Relaxed structures from a DFT study of Cr on Mg's site in MgAl2O4 (Fd-3m)

They can include metastable forms and reference structures, such as a clean host or a free molecule. Learned potentials proposed many of the starting structures, and made any amorphous part.

A periodic cell (Al24CrMg11O48, net moment 4 μB), relaxed in DD-RSH-CAM:
84
Lattice="-8.0847 -4.0424 4.0424 -4.0424 4.0424 8.0847 -4.0424 8.0847 -4.0424" pbc="T T T"
Al -4.043 6.043 -2.004
Al -6.06 8.074 -2.012
O -5.956 6.167 -1.897
O -10.009 3.873 -0.173
O -4.163 6.149 -0.087
O -5.955 7.958 -0.107
Al -2.013 2.027 -0.01
Al -8.09 4.03 -0.014
Al -6.069 6.055 0.004
O -3.918 1.906 0.114
O -6.189 4.15 0.114
O -7.993 5.94 0.117
Mg -7.069 1.016 0.995
Cr -11.109 5.043 1.006
Mg -7.083 9.087 0.997
O -3.921 0.114 1.905
O -10.221 1.899 1.902
O -2.113 1.901 1.901
O -7.994 4.16 1.896
O -6.19 5.943 1.906
Al -4.036 2.021 2.016
Al -6.07 4.039 2.016
Al -8.091 6.071 2.029
O -8.2 -0.095 2.108
O -5.948 2.137 2.126
O -4.155 3.925 2.129
O -8.199 7.976 2.138
O -12.232 3.872 2.189
O -10.002 6.232 2.189
Mg -5.061 -1.01 3.025
Mg -9.106 3.032 3.028
Mg -5.057 7.069 3.024
O -8.185 -1.857 3.871
O -9.987 -0.109 3.922
O -4.155 2.138 3.917
O -5.951 3.929 3.917
O -8.197 6.181 3.936
Al -8.077 0.017 4.025
Al -6.06 2.025 4.035
Al -4.041 4.043 4.03
O -9.987 7.991 3.951
Al -8.089 8.085 4.047
O -7.967 1.915 4.149
Al -12.125 4.022 4.061
Al -10.107 6.075 4.06
O -6.181 8.192 4.148
O -6.172 0.125 4.152
O -10.216 4.156 4.166
O -12.01 5.941 4.162
O -7.971 9.983 4.161
Mg -7.07 5.051 5.049
Mg -11.104 1.002 5.063
Mg -11.121 9.102 5.058
O -7.968 0.126 5.945
O -6.172 1.916 5.946
O -3.927 4.157 5.929
O -12.007 4.147 5.953
O -10.22 5.95 5.956
O -7.967 8.192 5.956
Al -6.064 0.019 6.075
Al -8.079 2.027 6.059
Al -10.098 4.043 6.065
Al -12.132 6.055 6.059
O -9.982 2.139 6.177
O -8.189 3.931 6.179
O -14.031 6.151 6.151
O -5.947 6.181 6.166
O -12.243 7.965 6.166
Mg -9.078 -1.014 7.071
Mg -5.037 3.034 7.074
Mg -9.093 7.073 7.08
O -8.192 2.141 7.967
O -9.981 3.931 7.967
O -12.243 6.169 7.96
Al -10.097 2.022 8.077
Al -8.074 4.043 8.083
Al -14.153 6.042 8.066
O -10.216 0.112 8.184
O -12.008 1.908 8.184
O -6.156 4.16 8.204
O -10.215 1.902 9.975
Al -10.107 -0.018 10.08
Al -12.121 2.033 10.082
Al -14.144 4.043 10.098

A periodic cell (Al24CrMg11O48, charge -1, net moment 5 μB), relaxed in DD-RSH-CAM:
84
Lattice="-8.0847 -4.0424 4.0424 -4.0424 4.0424 8.0847 -4.0424 8.0847 -4.0424" pbc="T T T"
Al -4.055 6.066 -2.011
Al -6.073 8.068 -2.006
O -5.983 6.149 -1.892
O -9.907 3.847 -0.205
O -4.174 6.146 -0.081
O -5.981 7.954 -0.085
Al -2.027 2.031 -0.013
Al -8.081 4.024 -0.015
Al -6.071 6.055 0.006
O -3.938 1.907 0.111
O -6.176 4.144 0.119
O -7.964 5.937 0.122
Mg -7.057 1.008 1.002
Cr -11.113 5.056 1.004
Mg -7.079 9.101 1.003
O -3.945 0.102 1.915
O -10.224 1.904 1.898
O -2.152 1.903 1.907
O -7.958 4.15 1.908
O -6.178 5.941 1.918
Al -4.044 2.012 2.021
Al -6.067 4.038 2.021
Al -8.083 6.072 2.035
Al -10.09 8.093 2.033
O -8.207 -0.085 2.102
O -5.945 2.133 2.135
O -4.16 3.923 2.138
O -8.17 8.001 2.146
O -12.326 3.849 2.214
O -9.91 6.26 2.213
Mg -9.121 3.05 3.001
Mg -5.058 7.08 3.029
Mg -5.077 -1.044 3.061
O -8.283 -1.824 3.841
O -10.021 -0.085 3.915
O -4.16 2.137 3.923
O -5.946 3.923 3.927
Al -8.096 0.01 4.027
Al -6.067 2.022 4.045
Al -12.136 4.025 4.041
Al -4.034 4.039 4.039
Al -10.088 6.072 4.04
O -8.167 6.191 3.956
O -9.976 8.001 3.952
Al -8.079 8.096 4.044
O -7.976 1.922 4.147
O -6.173 8.209 4.15
O -6.177 0.129 4.155
O -10.214 4.149 4.164
O -12 5.937 4.158
O -7.964 9.99 4.159
Mg -7.073 5.042 5.05
Mg -11.119 9.101 5.044
Mg -11.121 1.009 5.066
O -7.968 0.129 5.946
O -12.003 4.143 5.946
O -3.924 4.154 5.93
O -10.204 5.941 5.944
O -7.972 8.209 5.949
O -6.168 1.923 5.955
Al -14.129 8.067 6.049
Al -8.078 2.021 6.056
Al -10.101 4.038 6.055
O -14.013 6.149 6.139
Al -12.115 6.054 6.051
O -5.977 6.191 6.145
O -12.207 7.953 6.141
Al -6.069 8.097 6.054
O -9.987 2.132 6.178
O -8.196 3.922 6.177
Mg -9.062 -1.044 7.046
Mg -5.024 3.057 7.1
Mg -9.094 7.08 7.064
O -12.203 6.145 7.948
O -8.2 2.137 7.963
O -9.985 3.922 7.963
Al -10.102 2.012 8.08
Al -8.084 4.039 8.089
Al -14.133 6.064 8.068
O -10.208 0.101 8.177
O -12.012 1.906 8.185
O -6.193 4.154 8.2
O -10.216 1.903 9.972
Al -12.136 2.031 10.097

A periodic cell (Al24CrMg11O48, charge +1, net moment 3 μB), relaxed in HSE06:
84
Lattice="-8.0847 -4.0424 4.0424 -4.0424 4.0424 8.0847 -4.0424 8.0847 -4.0424" pbc="T T T"
Al -2.01 4.02 -2.004
Al -4.03 6.026 -2.022
O -5.93 6.191 -1.917
O -10.077 3.909 -0.117
O -4.138 6.193 -0.128
O -5.932 7.982 -0.129
Al -2.048 2.006 0.017
Al -8.07 4.043 0.001
Al -6.058 6.071 -0.006
O -3.938 1.908 0.118
O -6.18 4.166 0.107
O -7.995 5.955 0.114
Mg -7.09 1.002 1.023
Cr -11.09 5.051 1.018
Mg -7.081 9.085 1.004
O -3.938 0.111 1.917
O -10.209 1.896 1.919
O -2.132 1.904 1.915
O -8.002 4.169 1.901
O -6.177 5.959 1.899
Al -2.047 0.006 2.016
Al -4.055 2.024 2.026
Al -6.066 4.044 2.021
Al -8.066 6.071 2.026
O -5.967 2.135 2.132
O -4.157 3.934 2.123
O -12.183 3.971 2.088
O -8.211 7.962 2.135
O -8.184 -0.143 2.165
O -10.067 6.196 2.156
Mg -5.064 -1 3.025
Mg -9.093 3.033 3.048
Mg -5.05 7.06 3.031
O -4.159 2.13 3.932
O -5.961 3.942 3.927
O -8.213 6.163 3.926
O -8.143 -1.961 3.985
O -9.971 -0.139 3.95
Al -6.064 2.032 4.046
Al -4.05 4.039 4.032
O -9.999 7.98 3.951
Al -8.074 0.027 4.064
Al -12.119 4.053 4.076
Al -10.119 6.077 4.088
Al -8.09 8.069 4.054
O -6.175 0.111 4.17
O -7.973 1.918 4.159
O -10.222 4.165 4.157
O -12.025 5.958 4.17
O -6.172 8.165 4.167
O -7.974 9.973 4.162
Mg -11.107 1.009 5.049
Mg -7.074 5.056 5.065
Mg -11.127 9.102 5.069
O -3.939 4.143 5.945
O -7.977 0.123 5.964
O -6.175 1.926 5.959
O -12.022 4.153 5.967
O -10.23 5.958 5.975
O -7.964 8.17 5.971
Al -6.074 0.042 6.084
Al -8.089 2.035 6.073
Al -10.109 4.044 6.079
Al -12.141 6.061 6.078
O -9.998 2.137 6.175
O -8.202 3.941 6.184
O -14.048 6.159 6.181
O -5.929 6.154 6.205
O -12.262 7.978 6.196
Mg -9.096 -1.01 7.074
Mg -5.049 3.031 7.085
Mg -9.103 7.068 7.093
O -8.201 2.134 7.982
O -10.005 3.931 7.987
O -12.261 6.186 7.993
Al -10.107 2.018 8.083
Al -8.096 4.04 8.092
Al -14.158 6.017 8.084
O -10.222 0.105 8.189
O -12.017 1.906 8.194
O -6.174 4.149 8.205
O -10.22 1.894 10.005
Al -10.122 -0.018 10.073
Al -12.118 2.001 10.083

A periodic cell (Al24CrMg11O48, charge +1, net moment 3 μB), relaxed in DD-RSH-CAM:
84
Lattice="-8.0847 -4.0424 4.0424 -4.0424 4.0424 8.0847 -4.0424 8.0847 -4.0424" pbc="T T T"
Al -2.012 4.021 -2.004
Al -4.032 6.028 -2.022
O -5.927 6.194 -1.913
O -10.071 3.908 -0.119
O -4.142 6.197 -0.132
O -5.929 7.978 -0.132
Al -2.049 2.007 0.016
Al -8.065 4.041 -0.001
Al -6.056 6.072 -0.006
O -3.935 1.905 0.121
O -6.182 4.169 0.112
O -7.99 5.95 0.119
Mg -7.088 1.002 1.023
Cr -11.088 5.052 1.018
Mg -7.08 9.087 1.004
O -3.934 0.116 1.913
O -10.215 1.895 1.914
O -2.137 1.902 1.912
O -7.997 4.172 1.898
O -6.178 5.955 1.897
Al -2.047 0.006 2.016
Al -4.055 2.024 2.026
Al -6.064 4.044 2.022
Al -8.06 6.072 2.028
O -5.962 2.138 2.136
O -4.161 3.931 2.13
O -12.19 3.972 2.088
O -8.214 7.958 2.138
O -8.189 -0.146 2.169
O -10.062 6.197 2.159
Mg -5.061 -0.999 3.024
Mg -9.09 3.03 3.049
Mg -5.049 7.062 3.032
O -9.969 -0.141 3.946
O -4.163 2.133 3.929
O -5.957 3.936 3.925
O -8.215 6.168 3.922
O -9.995 7.975 3.946
O -8.151 -1.961 3.985
Al -6.064 2.03 4.046
Al -4.05 4.039 4.035
Al -8.076 0.024 4.063
Al -12.12 4.053 4.074
Al -10.118 6.076 4.086
Al -8.09 8.07 4.053
O -6.18 0.112 4.173
O -7.969 1.911 4.164
O -10.226 4.168 4.159
O -12.021 5.953 4.173
O -6.175 8.172 4.17
O -7.971 9.971 4.166
Mg -11.108 1.009 5.051
Mg -7.075 5.053 5.064
Mg -11.126 9.102 5.067
O -3.935 4.147 5.944
O -7.973 0.124 5.96
O -6.18 1.918 5.955
O -12.018 4.157 5.962
O -10.233 5.954 5.969
O -7.962 8.177 5.966
Al -6.073 0.039 6.083
Al -8.09 2.032 6.073
Al -10.11 4.043 6.079
Al -12.14 6.061 6.077
O -9.995 2.14 6.181
O -8.206 3.934 6.186
O -14.043 6.164 6.185
O -5.928 6.159 6.207
O -12.264 7.974 6.2
Mg -9.1 -1.009 7.077
Mg -5.053 3.029 7.083
Mg -9.102 7.068 7.091
O -8.205 2.137 7.979
O -10.001 3.927 7.982
O -12.262 6.189 7.988
Al -10.108 2.018 8.085
Al -8.096 4.041 8.091
Al -14.157 6.019 8.084
O -10.226 0.109 8.196
O -12.014 1.902 8.199
O -6.179 4.153 8.208
O -10.226 1.892 10.003
Al -10.121 -0.017 10.076
Al -12.12 2.002 10.084
